Relaxed structures: CrAlF6

Films of CrAlF6 with (11-20) faces were cut to different thicknesses. Each has the bulk's composition, and bare surfaces. The in-plane lattice was held at the bulk's, and all atoms relaxed.

CrAlF6 (R-3), spin-polarized, relaxed in HSE06:
{"group": "R-3", "cell": {"a": 5.054, "c": 12.837}, "sites": [["Al", "3a", 0, 0, 0], ["Cr", "3b", 0, 0, 0.5], ["F", "18f", 0.0096, 0.5862, 0.7477]]}

The (11-20) surface of CrAlF6 (R-3), 5.0 Å film, spin-polarized, relaxed in HSE06:
16
Lattice="7.2367 0.0699 0 -0.2261 5.1743 0 0 0 17.5179" pbc="T T F"
F 3.821 3.227 5.997
F 6.851 1.097 6.62
F 1.682 2.559 7.177
Al 3.469 2.682 7.506
Cr 7.092 2.478 7.668
F 5.232 2.642 7.995
F 3.337 1.043 8.187
F 0.121 4.09 8.64
F 3.158 3.706 8.878
F 0.169 1.579 9.331
F 5.284 5.224 9.523
Cr 3.65 0.214 9.85
Al -0.19 5.114 10.012
F 1.823 0.063 10.341
F 3.891 1.595 10.897
F 6.694 4.64 11.521

The (11-20) surface of CrAlF6 (R-3), 5.0 Å film, spin-polarized, relaxed in PBEsol:
16
Lattice="7.1483 0.0001 0 -0.273 5.143 0 0 0 17.5179" pbc="T T F"
F 3.849 3.18 6.052
F 6.642 1.084 6.574
F 1.63 2.508 7.101
Al 3.399 2.617 7.539
Cr 6.968 2.398 7.673
F 5.134 2.552 8.136
F 3.21 0.949 8.18
F 0.147 4.105 8.59
F 3.017 3.61 8.928
F 0.227 1.623 9.338
F 5.452 0.02 9.382
Cr 3.618 0.173 9.845
Al -0.234 5.098 9.979
F 1.808 0.063 10.417
F 3.944 1.488 10.943
F 6.464 4.535 11.466

The (11-20) surface of CrAlF6 (R-3), 5.0 Å film, spin-polarized, relaxed in r2SCAN:
16
Lattice="7.1096 -0.0414 0 -0.3013 5.1343 0 0 0 17.5179" pbc="T T F"
F 3.863 3.136 6.079
F 6.589 0.953 6.675
F 1.611 2.511 7.078
Al 3.366 2.588 7.551
Cr 6.913 2.362 7.672
F 3.157 0.938 8.192
F 5.087 2.52 8.172
F 0.141 4.103 8.593
F 2.961 3.578 8.925
F 5.427 -0.015 9.346
F 0.247 1.608 9.326
Cr 3.601 0.143 9.845
Al -0.263 5.093 9.967
F 1.793 0.036 10.44
F 3.925 1.552 10.843
F 6.349 4.504 11.439

The (11-20) surface of CrAlF6 (R-3), 7.4 Å film, spin-polarized, relaxed in HSE06:
24
Lattice="7.2367 0.0699 0 -0.2261 5.1743 0 0 0 19.9965" pbc="T T F"
F 3.906 3.082 6.021
F 6.818 1.305 6.405
F 1.727 2.596 7.155
Al 3.494 2.609 7.542
Cr 7.097 2.582 7.568
F 5.247 2.632 8.061
F 3.314 1.055 8.387
F 0.081 4.227 8.51
F 3.16 3.673 8.916
F 0.256 1.543 9.106
F 5.465 0.079 9.606
Al 0 0 9.998
Cr 3.618 0.035 9.998
F 1.545 5.165 10.391
F 6.755 3.701 10.891
F 3.851 1.571 11.081
F 6.93 1.017 11.487
F 3.697 4.189 11.61
F 1.764 2.613 11.936
Cr -0.087 2.662 12.429
Al 3.516 2.635 12.455
F 5.284 2.648 12.841
F 0.192 3.939 13.591
F 3.105 2.162 13.975

The (11-20) surface of CrAlF6 (R-3), 7.4 Å film, spin-polarized, relaxed in PBEsol:
24
Lattice="7.1483 0.0001 0 -0.273 5.143 0 0 0 19.9965" pbc="T T F"
F 3.92 3.081 6.094
F 6.619 1.247 6.432
F 1.673 2.544 7.094
Cr 6.976 2.491 7.603
Al 3.424 2.553 7.582
F 5.155 2.547 8.194
F 3.199 0.965 8.373
F 0.107 4.221 8.507
F 3.011 3.575 8.978
F 0.312 1.572 9.143
F 5.397 0.016 9.51
Al 0 0 9.998
Cr 3.574 0 9.998
F 1.479 5.127 10.487
F 6.563 3.571 10.853
F 3.864 1.568 11.019
F 6.768 0.922 11.489
F 3.677 4.178 11.624
F 1.721 2.596 11.802
Al 3.451 2.59 12.414
Cr -0.101 2.653 12.393
F 5.202 2.599 12.903
F 0.256 3.896 13.565
F 2.956 2.062 13.902

The (11-20) surface of CrAlF6 (R-3), 7.4 Å film, spin-polarized, relaxed in r2SCAN:
24
Lattice="7.1096 -0.0414 0 -0.3013 5.1343 0 0 0 19.9965" pbc="T T F"
F 3.933 3.05 6.142
F 6.543 1.108 6.556
F 1.652 2.534 7.09
Al 3.387 2.524 7.607
Cr 6.915 2.451 7.627
F 5.102 2.522 8.257
F 3.157 0.935 8.367
F 0.108 4.224 8.513
F 2.951 3.532 8.995
F 0.322 1.566 9.159
F 5.374 -0.017 9.486
Al 0 0 9.998
Cr 3.555 -0.021 9.998
F 1.434 5.11 10.511
F 6.487 3.527 10.838
F 3.857 1.561 11.001
F 6.7 0.869 11.484
F 3.651 4.157 11.629
F 1.706 2.571 11.739
Cr -0.107 2.642 12.369
Al 3.421 2.569 12.389
F 5.156 2.559 12.906
F 0.265 3.985 13.44
F 2.876 2.043 13.855

The (11-20) surface of CrAlF6 (R-3), 9.9 Å film, spin-polarized, relaxed in HSE06:
32
Lattice="7.2367 0.0699 0 -0.2261 5.1743 0 0 0 22.475" pbc="T T F"
F 3.898 3.105 5.982
F 6.816 1.26 6.412
F 1.715 2.592 7.12
Al 3.488 2.635 7.503
Cr 7.096 2.548 7.561
F 5.244 2.638 8.027
F 3.309 1.088 8.346
F 0.091 4.17 8.545
F 3.153 3.73 8.843
F 0.253 1.511 9.104
F 5.486 0.08 9.604
Cr 3.624 0.075 9.959
Al -0.217 5.137 10.003
F 1.548 5.181 10.394
F 3.819 1.666 10.977
F 6.791 3.717 10.998
F 6.923 1.026 11.498
F 3.725 4.15 11.477
F 1.731 2.616 12.081
Cr 7.118 2.617 12.516
Al 3.496 2.659 12.472
F 5.256 2.612 12.871
F 3.252 1.111 13.371
F 0.126 4.066 13.633
F 3.188 3.626 13.93
F 0.197 1.535 14.129
F 5.498 0.054 14.448
Cr 3.646 0.144 14.914
Al -0.208 5.161 14.972
F 1.791 0.03 15.355
F 3.926 1.432 16.063
F 6.618 4.761 16.493

The (11-20) surface of CrAlF6 (R-3), 9.9 Å film, spin-polarized, relaxed in PBEsol:
32
Lattice="7.1483 0.0001 0 -0.273 5.143 0 0 0 22.475" pbc="T T F"
F 3.915 3.093 6.076
F 6.623 1.202 6.463
F 1.664 2.541 7.084
Cr 6.979 2.46 7.62
Al 3.421 2.576 7.567
F 5.154 2.553 8.184
F 3.193 0.996 8.357
F 0.118 4.176 8.55
F 3.008 3.627 8.931
F 0.312 1.548 9.169
F 5.419 0.025 9.523
Cr 3.583 0.037 9.981
Al -0.262 5.107 10.019
F 1.485 5.138 10.507
F 3.831 1.648 10.951
F 6.599 3.588 10.968
F 6.755 0.924 11.524
F 3.714 4.126 11.507
F 1.68 2.577 11.968
Cr 7.004 2.535 12.494
Al 3.427 2.607 12.456
F 5.167 2.546 12.952
F 3.126 1.024 13.306
F 0.157 4.087 13.544
F 3.047 3.539 13.925
F 0.245 1.576 14.118
F 5.432 0.019 14.291
Cr 3.607 0.112 14.855
Al -0.256 5.139 14.908
F 1.774 0.031 15.391
F 3.963 1.37 16.012
F 6.398 4.621 16.399

The (11-20) surface of CrAlF6 (R-3), 9.9 Å film, spin-polarized, relaxed in r2SCAN:
32
Lattice="7.1096 -0.0414 0 -0.3013 5.1343 0 0 0 22.475" pbc="T T F"
F 3.93 3.053 6.133
F 6.547 1.067 6.597
F 1.643 2.53 7.09
Al 3.384 2.544 7.604
Cr 6.918 2.422 7.653
F 5.102 2.529 8.259
F 3.151 0.964 8.365
F 0.119 4.183 8.561
F 2.948 3.583 8.96
F 0.325 1.545 9.194
F 5.396 -0.009 9.508
Cr 3.564 0.015 9.995
Al -0.291 5.1 10.026
F 1.44 5.117 10.546
F 3.824 1.638 10.95
F 6.521 3.535 10.948
F 6.69 0.867 11.525
F 3.692 4.105 11.527
F 1.663 2.564 11.93
Al 3.393 2.58 12.449
Cr 6.95 2.49 12.48
F 5.118 2.514 12.967
F 3.079 1.002 13.281
F 0.155 4.098 13.515
F 2.983 3.497 13.914
F 0.254 1.582 14.11
F 5.412 -0.024 14.216
Cr 3.596 0.083 14.822
Al 0.02 0.002 14.871
F 1.761 0.016 15.385
F 3.967 1.438 15.878
F 6.283 4.587 16.342

The (11-20) surface of CrAlF6 (R-3), 12.4 Å film, spin-polarized, relaxed in HSE06:
40
Lattice="7.2367 0.0699 0 -0.2261 5.1743 0 0 0 24.9536" pbc="T T F"
F 3.905 3.075 5.958
F 6.811 1.281 6.374
F 1.718 2.592 7.093
Al 3.489 2.625 7.484
Cr 7.096 2.564 7.527
F 5.245 2.642 8.008
F 3.307 1.089 8.349
F 0.092 4.188 8.508
F 3.148 3.722 8.821
F 0.262 1.52 9.061
F 5.479 0.081 9.571
Cr 3.623 0.053 9.95
Al -0.22 5.157 9.969
F 1.546 5.181 10.375
F 3.831 1.611 11.017
F 6.783 3.738 10.951
F 6.909 1.07 11.438
F 3.722 4.114 11.465
F 1.751 2.607 12.079
Cr -0.113 2.587 12.477
Al 3.505 2.622 12.477
F 5.259 2.637 12.875
F 3.288 1.131 13.489
F 0.101 4.174 13.515
F 3.179 3.633 13.937
F 0.228 1.507 14.003
F 5.465 0.063 14.579
Al 7.231 0.087 14.985
Cr 3.388 5.191 15.004
F 1.532 5.163 15.382
F 6.749 3.724 15.893
F 3.862 1.522 16.133
F 6.918 1.056 16.446
F 3.704 4.155 16.604
F 1.765 2.602 16.945
Cr -0.085 2.681 17.427
Al 3.521 2.619 17.47
F 5.292 2.652 17.861
F 0.199 3.964 18.58
F 3.106 2.169 18.996

The (11-20) surface of CrAlF6 (R-3), 12.4 Å film, spin-polarized, relaxed in PBEsol:
40
Lattice="7.1483 0.0001 0 -0.273 5.143 0 0 0 24.9536" pbc="T T F"
F 3.926 3.071 6.079
F 6.627 1.218 6.454
F 1.672 2.542 7.084
Cr 6.983 2.474 7.612
Al 3.427 2.564 7.573
F 5.16 2.554 8.189
F 3.196 0.991 8.376
F 0.121 4.193 8.538
F 3.009 3.614 8.94
F 0.323 1.559 9.155
F 5.414 0.025 9.516
Cr 3.584 0.016 9.994
Al -0.263 5.126 10.01
F 1.484 5.137 10.511
F 6.591 3.61 10.946
F 3.843 1.607 10.996
F 6.744 0.965 11.49
F 3.71 4.101 11.527
F 1.701 2.574 11.981
Cr -0.136 2.571 12.477
Al 3.438 2.572 12.477
F 5.174 2.569 12.972
F 3.165 1.042 13.427
F 0.132 4.178 13.464
F 0.284 1.533 14.007
F 3.032 3.536 13.958
F 5.391 0.006 14.443
Al 7.138 0.017 14.944
Cr 3.291 5.127 14.959
F 1.462 5.118 15.438
F 6.553 3.584 15.799
F 3.866 1.529 16.014
F 6.754 0.95 16.416
F 3.679 4.152 16.577
F 1.716 2.589 16.764
Cr -0.108 2.669 17.342
Al 3.448 2.579 17.381
F 5.203 2.601 17.87
F 0.249 3.925 18.5
F 2.95 2.072 18.875

The (11-20) surface of CrAlF6 (R-3), 12.4 Å film, spin-polarized, relaxed in r2SCAN:
40
Lattice="7.1096 -0.0414 0 -0.3013 5.1343 0 0 0 24.9536" pbc="T T F"
F 3.934 3.041 6.15
F 6.543 1.083 6.6
F 1.647 2.531 7.102
Al 3.385 2.535 7.622
Cr 6.918 2.436 7.658
F 5.103 2.531 8.277
F 3.151 0.959 8.393
F 0.12 4.199 8.563
F 2.944 3.568 8.983
F 0.331 1.555 9.193
F 5.388 -0.009 9.51
Cr 3.563 -0.004 10.018
Al -0.295 5.118 10.029
F 1.437 5.119 10.56
F 6.511 3.556 10.942
F 3.836 1.602 10.999
F 6.674 0.907 11.505
F 3.689 4.083 11.556
F 1.684 2.558 11.951
Al 3.404 2.546 12.477
Cr -0.151 2.567 12.477
F 5.124 2.535 13.003
F 3.12 1.01 13.397
F 0.134 4.186 13.448
F 0.298 1.537 14.012
F 2.972 3.49 13.955
F 5.372 -0.026 14.393
Al 7.103 -0.025 14.924
Cr 3.245 5.097 14.935
F 1.42 5.102 15.443
F 6.477 3.538 15.761
F 3.865 1.524 15.971
F 6.689 0.894 16.391
F 3.657 4.134 16.56
F 1.705 2.562 16.677
Al 3.423 2.557 17.332
Cr -0.109 2.657 17.296
F 5.162 2.562 17.851
F 0.265 4.01 18.354
F 2.875 2.052 18.803
